Relaxed structures: CaCdF4

Biaxial strain was applied to CaCdF4 in the (10-10) plane. Positive strain is tensile. Indices refer to the conventional cell of the ordered crystal (R-3m). On the cubic axes of the simpler crystal in which Cd and Ca aren't told apart, (10-10) is of the type {211}. The atoms and the rest of the lattice relaxed, so that the only stress is the imposed one.

CaCdF4 (R-3m), +0.75% biaxial strain in the (10-10) plane, relaxed in PBE (VASP):
{"group": "C2/m", "cell": {"a": 6.679, "b": 3.917, "c": 6.808, "beta": 109.39}, "sites": [["Ca", "2a", 0, 0, 0], ["Cd", "2d", 0, 0.5, 0.5], ["F", "4i", 0.1238, 0.5, 0.8743], ["F", "4i", 0.1245, 0, 0.3745]]}

CaCdF4 (R-3m), +1.5% biaxial strain in the (10-10) plane, relaxed in PBE (VASP):
{"group": "C2/m", "cell": {"a": 6.628, "b": 3.946, "c": 6.857, "beta": 109.37}, "sites": [["Ca", "2a", 0, 0, 0], ["Cd", "2d", 0, 0.5, 0.5], ["F", "4i", 0.1227, 0.5, 0.8739], ["F", "4i", 0.124, 0, 0.3742]]}

CaCdF4 (R-3m), +2.25% biaxial strain in the (10-10) plane, relaxed in PBE (VASP):
{"group": "C2/m", "cell": {"a": 6.578, "b": 3.975, "c": 6.908, "beta": 109.37}, "sites": [["Ca", "2a", 0, 0, 0], ["Cd", "2d", 0, 0.5, 0.5], ["F", "4i", 0.1216, 0.5, 0.8736], ["F", "4i", 0.1236, 0, 0.3739]]}

CaCdF4 (R-3m), +2.25% biaxial strain in the (10-10) plane, other dimensions held, relaxed in PBE (VASP):
{"group": "C2/m", "cell": {"a": 6.734, "b": 3.975, "c": 6.893, "beta": 109.0}, "sites": [["Ca", "2a", 0, 0, 0], ["Cd", "2d", 0, 0.5, 0.5], ["F", "4i", 0.1238, 0.5, 0.8741], ["F", "4i", 0.125, 0, 0.3751]]}
